Computed properties of Ba2Co2OS2F2 (I4/mmm)

This crystal was modelled from Sr2Fe2OS2F2 (I4/mmm) by replacing Sr by Ba, then replacing Fe by Co.

Method
Quantum ESPRESSO relaxed the cell in PBEsol, with GBRV 1.5 ultrasoft PBEsol pseudopotentials, cutoffs of 45 Ry for the orbitals and 360 Ry for the density, and Gaussian smearing of 0.1 eV. A copy was also relaxed with the machine-learned potential PET-OMat-S.

Computing times, on virtual CPUs of a shared server
Method | k-points | One run
PBEsol (Quantum ESPRESSO) | 8×8×8 | 5 min on 8 CPUs
PET-OMat-S | n/a | under 1 s on 1 CPU
One run is the wall time to compute the 9-atom cell from scratch, at fixed geometry with those k-points, plus any analysis of its bands, orbitals and charges, which differs between methods.

The density of states is a broadened average over interpolated bands, and can be 20% or more from the value at the Fermi level itself. The formation energy's elemental references include the S8 molecule. The spins were started parallel, and another order may lie lower.

Structure
The crystal is tetragonal (I4/mmm). Its primitive cell in extended XYZ format, in Å:
9
Lattice="0 -2.8298 -2.8298 0 -2.8298 2.8298 -9.4236 0 -2.8298" pbc="T T T"
O 0 -2.83 0
F -4.712 -1.415 -1.415
F -4.712 -4.245 -1.415
S -7.872 -2.83 0
S -1.551 -2.83 -2.83
Co 0 -1.415 1.415
Co 0 -1.415 -1.415
Ba -6.356 -2.83 -2.83
Ba -3.068 -2.83 0

Properties
Formation energy (eV/atom): PBEsol gives −1.943
Spin moment per atom (μB): PBEsol gives 0.63
Volume per atom (Å³): PBEsol gives 16.77, PET-OMat-S gives 18.37
Bulk modulus (GPa): PET-OMat-S gives 67
Density of states at E_F (states/eV per atom): PBEsol gives 0.45

It has no band gap in PBEsol, and the states at the Fermi level are mainly Co d.

Stability
At 0 K, PET-OMat-S finds no imaginary vibration in a supercell of 36 atoms.